Tetragonal LiK3S2 from first principles

LiK3S2 was modelled from CsK3S2 (P-4m2) by replacing Cs by Li.

VASP relaxed the cell in HSE06, with PBE PAW potentials (Li_sv, S, K_sv), a 520 eV cutoff, Gaussian smearing of 0.02 eV, 25% exact exchange screened at 0.2 1/Å, and energies, forces and stresses corrected to twice the k-points along each axis by r2SCAN's change. A copy was also relaxed with r2SCAN (VASP) and the machine-learned potential MACE-MPA-0.

Computing times, on virtual CPUs of a shared Intel Xeon server
Method | k-points | One run
HSE06 (VASP) | 3×3×2 | 3.1 min on 1 CPU
r2SCAN (VASP) | 5×5×4 | 1.7 min on 1 CPU
DD-RSH-CAM (VASP) | 3×3×2 | 1.9 min on 1 CPU
MACE-MPA-0 | n/a | under 1 s on 1 CPU
One run is the wall time to compute the 6-atom cell from scratch, at fixed geometry with those k-points, plus any analysis of its bands, orbitals and charges, which differs between methods. One run of DD-RSH-CAM (VASP) leaves out the run for its permittivity. Semilocal runs correct the energies, forces and stresses of HSE06 (VASP) for a coarse k-mesh, and a single run's time leaves them out.

A machine-learned potential finds that this structure, once disturbed, distorts and gains at least 94 meV per atom. The formation energy's elemental references include the S8 molecule. The HSE06 k-mesh is coarse, which can put its gap about 0.05 eV off.

The crystal is tetragonal (P-4m2). Its primitive cell in fractional coordinates:
a, b, c = 5.041, 5.041, 7.109 Å; α, β, γ = 90°, 90°, 90°
S 0 0.5 0.2294
S 0.5 0 0.7706
K 0.5 0.5 0
K 0.5 0.5 0.5
K 0 0 0.5
Li 0 0 0

Property | HSE06 | r2SCAN | MACE-MPA-0
Band gap (eV) | 3.31 | 2.77 | n/a
Formation energy (eV/atom) | −1.061 | −1.183 | −0.989
Volume per atom (Å³) | 30.10 | 29.94 | 29.89
Harmonic-mean electron mass (m_e) | n/a | 0.379 | n/a
Harmonic-mean hole mass (m_e) | n/a | 3.26 | n/a
Highest TO phonon at Γ (cm⁻¹) | n/a | n/a | 222

In HSE06 the gap is indirect; the conduction edge is mainly S s and K s. The hybrid DD-RSH-CAM in the program VASP disagrees on the band gap, giving 4.47 eV.

At 0 K, PBEsol in the program Quantum ESPRESSO finds it unstable, with imaginary vibration at the zone centre (down to 104i cm⁻¹).